Relaxed structures: Fe3Co4NiB4

In Fe3Co4NiB4, one Fe atom in 9 (next to 4 B, 6 Co, 4 Fe and 1 Ni) was replaced by Cr, Zn or Pt. All runs used one cell of 36 atoms, in which the atoms and the lattice relaxed.

Fe3Co4NiB4 (Amm2), spin-polarized, relaxed in PBEsol:
{"group": "Amm2", "cell": {"a": 6.963, "b": 4.159, "c": 7.03}, "sites": [["B", "8f", 0.2472, 0.2491, 0.499], ["Co", "2a", 0, 0, 0.9153], ["Co", "2b", 0.5, 0, 0.4172], ["Co", "4c", 0.1685, 0, 0.2483], ["Fe", "2b", 0.5, 0, 0.0867], ["Fe", "4c", 0.3364, 0, 0.7515], ["Ni", "2a", 0, 0, 0.5853]]}

Cr substituting for Fe (next to 4 B, 6 Co, 4 Fe and 1 Ni) in Fe3Co4NiB4 (Amm2), 1 in 9, spin-polarized, relaxed in PBEsol:
36
Lattice="6.9566 0 -0.0002 -0.0002 0 7.0555 0.0001 -6.2253 -3.5277" pbc="T T T"
Fe 2.341 -4.14 -1.756
Fe 4.614 -4.149 -1.754
Co 6.95 -4.148 -0.603
Co 3.479 -2.072 -0.586
B 1.715 -5.173 -0.031
B 5.237 -5.201 0
B 1.717 -3.114 -0.006
B 5.235 -3.113 -0.007
B 1.716 -1.051 0.02
B 5.236 -1.023 -0.014
Fe 3.479 -4.15 0.609
Ni 6.948 -2.076 0.606
Fe 3.474 0 0.618
Co 1.181 -4.173 1.755
Co 5.786 -4.157 1.753
Fe 2.341 -2.085 1.771
Fe 4.614 -2.076 1.774
Co 1.165 0 1.754
Co 5.785 0 1.753
Co 3.479 -4.153 2.941
Co 6.95 -2.077 2.924
Co 3.475 0 2.938
B 1.716 -5.175 3.547
B 5.236 -5.202 3.514
B 1.716 -3.111 3.522
B 5.235 -3.113 3.521
B 1.715 -1.052 3.497
B 5.237 -1.025 3.528
Ni 6.948 -4.15 4.134
Fe 3.479 -2.075 4.137
Ni 0.016 0 4.127
Co 1.181 -2.052 5.283
Co 5.786 -2.068 5.281
Cr 2.392 0 5.297
Fe 4.579 0 5.301
Co 0.019 0 6.462

Cr substituting for Fe (next to 4 B, 6 Co, 4 Fe and 1 Ni) in Fe3Co4NiB4 (Amm2), 1 in 9, spin-polarized, relaxed in r2SCAN (doubtful):
36
Lattice="7.04 0 0 0.0001 0 7.2405 0 -6.2375 -3.6202" pbc="T T T"
Fe 2.34 -4.166 -1.8
Fe 4.705 -4.16 -1.799
Co 7.037 -4.156 -0.643
Co 3.518 -2.075 -0.572
B 1.723 -5.215 0.009
B 5.314 -5.22 0.001
B 1.724 -3.115 -0.01
B 5.32 -3.108 -0.009
B 1.723 -1.021 -0.023
B 5.314 -1.031 -0.019
Fe 3.525 -4.152 0.631
Ni 0.002 -2.079 0.614
Fe 3.523 0 0.644
Co 1.186 -4.153 1.8
Co 5.855 -4.158 1.801
Fe 2.34 -2.072 1.82
Fe 4.705 -2.077 1.821
Co 1.177 0 1.804
Co 5.857 0 1.802
Co 3.518 -4.163 3.049
Co 7.037 -2.081 2.977
Co 3.517 0 3.048
B 1.723 -5.216 3.597
B 5.314 -5.206 3.602
B 1.724 -3.122 3.611
B 5.32 -3.13 3.611
B 1.723 -1.023 3.629
B 5.314 -1.017 3.621
Ni 0.002 -4.159 4.234
Ni 7.035 0 4.234
Fe 3.525 -2.085 4.251
Co 1.186 -2.084 5.42
Co 5.855 -2.079 5.421
Cr 2.352 0 5.437
Fe 4.691 0 5.438
Co 7.034 0 6.596

Zn substituting for Fe (next to 4 B, 6 Co, 4 Fe and 1 Ni) in Fe3Co4NiB4 (Amm2), 1 in 9, spin-polarized, relaxed in PBEsol:
36
Lattice="6.9688 0 0.0023 0.0023 0 7.0576 -0.0012 -6.2543 -3.5288" pbc="T T T"
Fe 2.356 -4.138 -1.759
Fe 4.624 -4.174 -1.748
Co 6.937 -4.16 -0.6
Co 3.489 -2.07 -0.583
B 1.7 -5.101 -0.074
B 5.253 -5.239 -0.002
B 1.712 -3.124 -0.009
B 5.235 -3.12 -0.006
B 5.247 -1.025 -0.011
B 1.698 -1.145 0.062
Fe 3.494 -4.156 0.602
Ni 6.935 -2.092 0.609
Fe 3.478 0 0.637
Co 1.164 -4.184 1.757
Co 5.792 -4.163 1.757
Fe 2.357 -2.116 1.769
Fe 4.625 -2.08 1.78
Co 1.188 0 1.757
Co 5.801 0 1.754
Co 3.49 -4.184 2.945
Co 6.938 -2.095 2.929
Co 3.449 0 2.953
B 5.249 -5.229 3.518
B 1.714 -3.131 3.52
B 5.236 -3.134 3.523
B 1.701 -1.153 3.455
B 5.254 -1.015 3.526
B 1.7 -5.109 3.591
Ni 6.936 -4.162 4.138
Fe 3.496 -2.098 4.131
Ni 0.065 0 4.111
Co 1.166 -2.071 5.286
Co 5.793 -2.092 5.286
Zn 2.379 0 5.298
Fe 4.727 0 5.293
Co 0.054 0 6.483

Zn substituting for Fe (next to 4 B, 6 Co, 4 Fe and 1 Ni) in Fe3Co4NiB4 (Amm2), 1 in 9, spin-polarized, relaxed in r2SCAN (doubtful):
36
Lattice="7.051 0 0.0063 0.0063 0 7.221 -0.0031 -6.2551 -3.6105" pbc="T T T"
Fe 4.698 -4.16 -1.785
Fe 2.352 -4.134 -1.794
Co 7.026 -4.158 -0.636
Co 3.527 -2.067 -0.565
B 1.702 -5.14 -0.067
B 5.335 -5.241 -0.015
B 1.711 -3.123 -0.008
B 5.321 -3.12 -0.003
B 5.341 -1.034 0.005
B 1.696 -1.147 0.055
Fe 3.529 -4.171 0.63
Ni 7.023 -2.097 0.627
Fe 3.531 0 0.651
Co 1.184 -4.168 1.798
Co 5.869 -4.176 1.798
Fe 2.355 -2.121 1.817
Fe 4.701 -2.095 1.825
Co 1.194 0 1.78
Co 5.863 0 1.794
Co 3.53 -4.188 3.046
Co 7.029 -2.097 2.974
Co 3.504 0 3.038
B 1.705 -1.115 3.543
B 5.344 -5.221 3.615
B 1.715 -3.132 3.602
B 5.325 -3.135 3.607
B 5.339 -1.014 3.595
B 1.699 -5.108 3.666
Ni 7.026 -4.158 4.238
Fe 3.532 -2.084 4.241
Ni 0.051 0 4.201
Co 1.187 -2.087 5.409
Co 5.872 -2.079 5.408
Zn 2.389 0 5.428
Fe 4.785 0 5.423
Co 0.047 0 6.61

Pt substituting for Fe (next to 4 B, 6 Co, 4 Fe and 1 Ni) in Fe3Co4NiB4 (Amm2), 1 in 9, spin-polarized, relaxed in PBEsol:
36
Lattice="7.0188 0 0.0039 0.0039 0 7.0476 -0.002 -6.3019 -3.5238" pbc="T T T"
Fe 2.383 -4.198 -1.748
Fe 4.662 -4.2 -1.747
Co 7.008 -4.192 -0.593
Co 3.526 -2.111 -0.576
B 1.709 -5.168 -0.05
B 5.293 -5.231 -0.022
B 1.734 -3.149 -0.006
B 5.287 -3.146 -0.006
B 1.714 -1.15 0.043
B 5.293 -1.084 0.01
Fe 3.527 -4.179 0.599
Ni 7.006 -2.107 0.606
Fe 3.536 0 0.632
Co 5.832 -4.196 1.748
Co 1.191 0 1.744
Co 5.832 0 1.75
Co 1.144 -4.126 1.753
Fe 2.385 -2.104 1.775
Fe 4.664 -2.102 1.777
Co 3.528 -4.19 2.948
Co 7.01 -2.11 2.931
Co 3.526 0 2.941
B 5.295 -5.218 3.534
B 1.736 -3.153 3.518
B 5.289 -3.156 3.518
B 1.711 -1.134 3.473
B 5.295 -1.07 3.502
B 1.716 -5.152 3.567
Ni 7.008 -4.195 4.13
Fe 3.529 -2.123 4.123
Ni 6.992 0 4.091
Co 1.146 -2.176 5.277
Co 5.834 -2.106 5.272
Pt 2.342 0 5.303
Fe 4.769 0 5.3
Co 6.987 0 6.489

Pt substituting for Fe (next to 4 B, 6 Co, 4 Fe and 1 Ni) in Fe3Co4NiB4 (Amm2), 1 in 9, spin-polarized, relaxed in r2SCAN (doubtful):
36
Lattice="7.0992 0 0.0034 0.0034 0 7.2119 -0.0017 -6.3043 -3.6059" pbc="T T T"
Fe 2.367 -4.205 -1.79
Fe 4.734 -4.204 -1.791
Co 7.096 -4.199 -0.626
Co 3.569 -2.113 -0.557
B 1.712 -5.203 -0.027
B 5.377 -5.246 -0.02
B 1.722 -3.146 -0.006
B 5.376 -3.15 -0.011
B 1.71 -1.146 0.013
B 5.38 -1.073 0.007
Fe 3.565 -4.182 0.622
Ni 7.082 -2.102 0.615
Fe 3.571 0 0.646
Co 5.905 -4.201 1.789
Co 1.159 -4.112 1.793
Fe 2.369 -2.099 1.816
Fe 4.735 -2.101 1.815
Co 1.21 0 1.781
Co 5.909 0 1.789
Co 3.571 -4.191 3.049
Co 7.097 -2.105 2.98
Co 3.582 0 3.029
B 1.712 -5.158 3.619
B 5.382 -5.232 3.613
B 1.723 -3.159 3.6
B 5.378 -3.155 3.595
B 1.713 -1.101 3.579
B 5.379 -1.058 3.586
Ni 7.084 -4.202 4.221
Fe 3.567 -2.122 4.228
Ni 7.071 0 4.192
Co 1.161 -2.192 5.399
Co 5.907 -2.104 5.395
Pt 2.358 0 5.433
Fe 4.819 0 5.422
Co 7.071 0 6.602
